Relaxed structures: La2ScZn

One point defect at a time was put into La2ScZn: Zn vacancy; H interstitial. The perfect cell has 32 atoms. Its lattice was held, and the atoms relaxed.

La2ScZn (P4mm), relaxed in r2SCAN:
{"group": "P4mm", "cell": {"a": 3.569, "c": 8.803}, "sites": [["La", "1a", 0, 0, 0.0054], ["La", "1b", 0.5, 0.5, 0.676], ["Sc", "1a", 0, 0, 0.3966], ["Zn", "1b", 0.5, 0.5, 0.2452]]}

A neutral Zn vacancy in La2ScZn (P4mm), 32-atom cell, relaxed in r2SCAN:
{"group": "I4mm", "cell": {"a": 10.093, "c": 17.607}, "sites": [["La", "2a", 0, 0, 0.1502], ["La", "2a", 0, 0, 0.6611], ["La", "4b", 0, 0.5, 0.1654], ["La", "8c", 0.2465, 0.2465, 0.1635], ["La", "8d", 0, 0.2469, 0.4931], ["La", "8d", 0, 0.2542, 0.9988], ["Sc", "8d", 0, 0.244, 0.3033], ["Sc", "8d", 0, 0.2481, 0.8026], ["Zn", "2a", 0, 0, 0.8812], ["Zn", "4b", 0, 0.5, 0.3751], ["Zn", "8c", 0.2491, 0.2491, 0.8773]]}

A neutral Zn vacancy in La2ScZn (P4mm), 32-atom cell, relaxed in PBEsol:
{"group": "I4mm", "cell": {"a": 10.002, "c": 16.61}, "sites": [["La", "2a", 0, 0, 0.1507], ["La", "2a", 0, 0, 0.6601], ["La", "4b", 0, 0.5, 0.1613], ["La", "8c", 0.2478, 0.2478, 0.1593], ["La", "8d", 0, 0.2465, 0.4997], ["La", "8d", 0, 0.2519, 0.0025], ["Sc", "8d", 0, 0.2436, 0.3004], ["Sc", "8d", 0, 0.2485, 0.7987], ["Zn", "2a", 0, 0, 0.8807], ["Zn", "4b", 0, 0.5, 0.3774], ["Zn", "8c", 0.2487, 0.2487, 0.8792]]}

A neutral H interstitial in La2ScZn (P4mm), 32-atom cell, relaxed in r2SCAN:
{"group": "I4mm", "cell": {"a": 10.093, "c": 17.607}, "sites": [["H", "2a", 0, 0, 0.1856], ["La", "2a", 0, 0, 0.4977], ["La", "2a", 0, 0, 0.9885], ["La", "4b", 0, 0.5, 0.4964], ["La", "8c", 0.249, 0.249, 0.9963], ["La", "8d", 0, 0.2415, 0.6606], ["La", "8d", 0, 0.2478, 0.1626], ["Sc", "2a", 0, 0, 0.3035], ["Sc", "2a", 0, 0, 0.8011], ["Sc", "4b", 0, 0.5, 0.2988], ["Sc", "8c", 0.2496, 0.2496, 0.8009], ["Zn", "8d", 0, 0.2518, 0.3768], ["Zn", "8d", 0, 0.2535, 0.8756]]}

A neutral H interstitial in La2ScZn (P4mm), 32-atom cell, relaxed in PBEsol:
{"group": "I4mm", "cell": {"a": 10.002, "c": 16.61}, "sites": [["H", "2a", 0, 0, 0.1634], ["La", "2a", 0, 0, 0.0034], ["La", "2a", 0, 0, 0.5048], ["La", "4b", 0, 0.5, 0.4999], ["La", "8c", 0.2493, 0.2493, 0.0019], ["La", "8d", 0, 0.2516, 0.6578], ["La", "8d", 0, 0.2589, 0.1587], ["Sc", "2a", 0, 0, 0.294], ["Sc", "2a", 0, 0, 0.7944], ["Sc", "4b", 0, 0.5, 0.3012], ["Sc", "8c", 0.2498, 0.2498, 0.2978], ["Zn", "8d", 0, 0.2457, 0.3792], ["Zn", "8d", 0, 0.2461, 0.8784]]}
